Relaxed structures: ScZr2Zn6

Films of ScZr2Zn6 with (10-10) faces were cut to different thicknesses. Each has the bulk's composition, and bare surfaces. Indices refer to the conventional cell of the ordered crystal (P6/mmm). On the hexagonal axes of the simpler crystal in which Sc and Zr aren't told apart, (10-10) is of the type {11-20}. The in-plane lattice was held at the bulk's, and all atoms relaxed.

ScZr2Zn6 (P6/mmm), relaxed in r2SCAN:
{"group": "P6/mmm", "cell": {"a": 7.421, "c": 3.218}, "sites": [["Sc", "1a", 0, 0, 0], ["Zn", "6k", 0, 0.3336, 0.5], ["Zr", "2c", "1/3", "2/3", 0]]}

ScZr2Zn6 (P6/mmm), relaxed in PBEsol:
{"group": "P6/mmm", "cell": {"a": 7.398, "c": 3.158}, "sites": [["Sc", "1a", 0, 0, 0], ["Zn", "6k", 0, 0.3334, 0.5], ["Zr", "2c", "1/3", "2/3", 0]]}

ScZr2Zn6 (P6/mmm), relaxed in r2SCAN+rVV10:
{"group": "P6/mmm", "cell": {"a": 7.399, "c": 3.201}, "sites": [["Sc", "1a", 0, 0, 0], ["Zn", "6k", 0, 0.3335, 0.5], ["Zr", "2c", "1/3", "2/3", 0]]}

The (10-10) surface of ScZr2Zn6 (P6/mmm), 6.4 Å film, relaxed in r2SCAN:
9
Lattice="7.4208 0 0 0 3.2186 0 0 0 17.2709" pbc="T T F"
Zn 2.458 1.609 6.406
Zn 4.963 1.609 6.406
Zr 0 0 6.624
Sc 3.71 0 8.635
Zn 1.254 1.609 8.635
Zn 6.167 1.609 8.635
Zr 0 0 10.647
Zn 2.458 1.609 10.864
Zn 4.963 1.609 10.864

The (10-10) surface of ScZr2Zn6 (P6/mmm), 6.4 Å film, relaxed in PBEsol:
9
Lattice="7.3978 0 0 0 3.1577 0 0 0 17.2709" pbc="T T F"
Zn 2.449 1.579 6.408
Zn 4.949 1.579 6.408
Zr 0 0 6.637
Sc 3.699 0 8.635
Zn 1.253 1.579 8.635
Zn 6.145 1.579 8.635
Zr 0 0 10.634
Zn 2.449 1.579 10.863
Zn 4.949 1.579 10.863

The (10-10) surface of ScZr2Zn6 (P6/mmm), 6.4 Å film, relaxed in r2SCAN+rVV10:
9
Lattice="7.3994 0 0 0 3.2008 0 0 0 17.2709" pbc="T T F"
Zn 2.452 1.6 6.41
Zn 4.947 1.6 6.41
Zr 0 0 6.625
Sc 3.7 0 8.635
Zn 1.251 1.6 8.635
Zn 6.148 1.6 8.635
Zr 0 0 10.645
Zn 2.452 1.6 10.861
Zn 4.947 1.6 10.861

The (10-10) surface of ScZr2Zn6 (P6/mmm), 12.8 Å film, relaxed in r2SCAN:
18
Lattice="7.4208 0 0 0 3.2186 0 0 0 23.6749" pbc="T T F"
Zn 2.443 1.609 6.364
Zn 4.978 1.609 6.364
Zr 0 0 6.589
Sc 3.71 0 8.549
Zn 1.249 1.609 8.643
Zn 6.172 1.609 8.643
Zr 0 0 10.711
Zn 2.486 1.609 10.776
Zn 4.935 1.609 10.776
Zn 1.225 1.609 12.899
Zn 6.196 1.609 12.899
Zr 3.71 0 12.964
Zn 2.462 1.609 15.032
Zn 4.959 1.609 15.032
Sc 0 0 15.126
Zr 3.71 0 17.086
Zn 1.267 1.609 17.311
Zn 6.153 1.609 17.311

The (10-10) surface of ScZr2Zn6 (P6/mmm), 12.8 Å film, relaxed in PBEsol:
18
Lattice="7.3978 0 0 0 3.1577 0 0 0 23.6749" pbc="T T F"
Zn 2.437 1.579 6.377
Zn 4.961 1.579 6.377
Zr 0 0 6.614
Sc 3.699 0 8.538
Zn 1.247 1.579 8.654
Zn 6.151 1.579 8.654
Zr 0 0 10.721
Zn 2.479 1.579 10.777
Zn 4.919 1.579 10.777
Zn 1.22 1.579 12.898
Zn 6.178 1.579 12.898
Zr 3.699 0 12.954
Zn 2.452 1.579 15.021
Zn 4.946 1.579 15.021
Sc 0 0 15.137
Zr 3.699 0 17.061
Zn 1.262 1.579 17.298
Zn 6.135 1.579 17.298

The (10-10) surface of ScZr2Zn6 (P6/mmm), 12.8 Å film, relaxed in r2SCAN+rVV10:
18
Lattice="7.3994 0 0 0 3.2008 0 0 0 23.6749" pbc="T T F"
Zn 2.439 1.6 6.379
Zn 4.961 1.6 6.379
Zr 0 0 6.599
Sc 3.7 0 8.561
Zn 1.246 1.6 8.65
Zn 6.154 1.6 8.65
Zr 0 0 10.717
Zn 2.478 1.6 10.778
Zn 4.921 1.6 10.778
Zn 1.221 1.6 12.897
Zn 6.178 1.6 12.897
Zr 3.7 0 12.958
Zn 2.454 1.6 15.025
Zn 4.945 1.6 15.025
Sc 0 0 15.114
Zr 3.7 0 17.076
Zn 1.261 1.6 17.296
Zn 6.139 1.6 17.296

The (10-10) surface of ScZr2Zn6 (P6/mmm), 19.2 Å film, relaxed in r2SCAN:
27
Lattice="7.4208 0 0 0 3.2186 0 0 0 30.079" pbc="T T F"
Zn 2.444 1.609 6.353
Zn 4.977 1.609 6.353
Zr 0 0 6.574
Sc 3.71 0 8.528
Zn 1.247 1.609 8.629
Zn 6.174 1.609 8.629
Zr 0 0 10.717
Zn 2.482 1.609 10.755
Zn 4.939 1.609 10.755
Zr 3.71 0 12.916
Zn 1.235 1.609 12.886
Zn 6.186 1.609 12.886
Sc 0 0 15.039
Zn 2.468 1.609 15.039
Zn 4.952 1.609 15.039
Zr 3.71 0 17.163
Zn 1.235 1.609 17.193
Zn 6.186 1.609 17.193
Zn 2.482 1.609 19.324
Zn 4.939 1.609 19.324
Zr 0 0 19.362
Zn 1.247 1.609 21.45
Zn 6.174 1.609 21.45
Sc 3.71 0 21.551
Zr 0 0 23.505
Zn 2.444 1.609 23.726
Zn 4.977 1.609 23.726

The (10-10) surface of ScZr2Zn6 (P6/mmm), 19.2 Å film, relaxed in PBEsol:
27
Lattice="7.3978 0 0 0 3.1577 0 0 0 30.079" pbc="T T F"
Zn 2.437 1.579 6.38
Zn 4.961 1.579 6.38
Zr 0 0 6.615
Sc 3.699 0 8.531
Zn 1.244 1.579 8.655
Zn 6.154 1.579 8.655
Zr 0 0 10.74
Zn 2.476 1.579 10.768
Zn 4.922 1.579 10.768
Zr 3.699 0 12.918
Zn 1.232 1.579 12.896
Zn 6.166 1.579 12.896
Sc 0 0 15.039
Zn 2.461 1.579 15.039
Zn 4.937 1.579 15.039
Zr 3.699 0 17.161
Zn 1.232 1.579 17.183
Zn 6.166 1.579 17.183
Zr 0 0 19.339
Zn 2.476 1.579 19.311
Zn 4.922 1.579 19.311
Zn 1.244 1.579 21.424
Zn 6.154 1.579 21.424
Sc 3.699 0 21.548
Zr 0 0 23.464
Zn 2.437 1.579 23.698
Zn 4.961 1.579 23.698

The (10-10) surface of ScZr2Zn6 (P6/mmm), 19.2 Å film, relaxed in r2SCAN+rVV10:
27
Lattice="7.3994 0 0 0 3.2008 0 0 0 30.079" pbc="T T F"
Zn 2.44 1.6 6.379
Zn 4.96 1.6 6.379
Zr 0 0 6.595
Sc 3.7 0 8.55
Zn 1.244 1.6 8.647
Zn 6.155 1.6 8.647
Zr 0 0 10.733
Zn 2.475 1.6 10.767
Zn 4.924 1.6 10.767
Zr 3.7 0 12.92
Zn 1.231 1.6 12.894
Zn 6.168 1.6 12.894
Sc 0 0 15.039
Zn 2.461 1.6 15.039
Zn 4.938 1.6 15.039
Zr 3.7 0 17.159
Zn 1.231 1.6 17.185
Zn 6.168 1.6 17.185
Zr 0 0 19.346
Zn 2.475 1.6 19.312
Zn 4.924 1.6 19.312
Zn 1.244 1.6 21.432
Zn 6.155 1.6 21.432
Sc 3.7 0 21.529
Zr 0 0 23.484
Zn 2.44 1.6 23.7
Zn 4.96 1.6 23.7
